Relaxed structures: BaAl2HfO6

In BaAl2HfO6, every Al atom was replaced by Sc, Ti or Ga. Each began in the structure of BaAl2HfO6, and the atoms and the lattice relaxed within its symmetry.

BaSc2HfO6 (I-42m), held on the lattice of BaAl2HfO6, relaxed in PBEsol (Quantum ESPRESSO):
{"group": "I-42m", "cell": {"a": 5.307, "c": 7.586}, "sites": [["Ba", "2a", 0, 0, 0], ["Hf", "2b", 0, 0, 0.5], ["O", "4c", 0, 0.5, 0], ["O", "8i", 0.1709, 0.1709, 0.7029], ["Sc", "4d", 0, 0.5, 0.25]]}
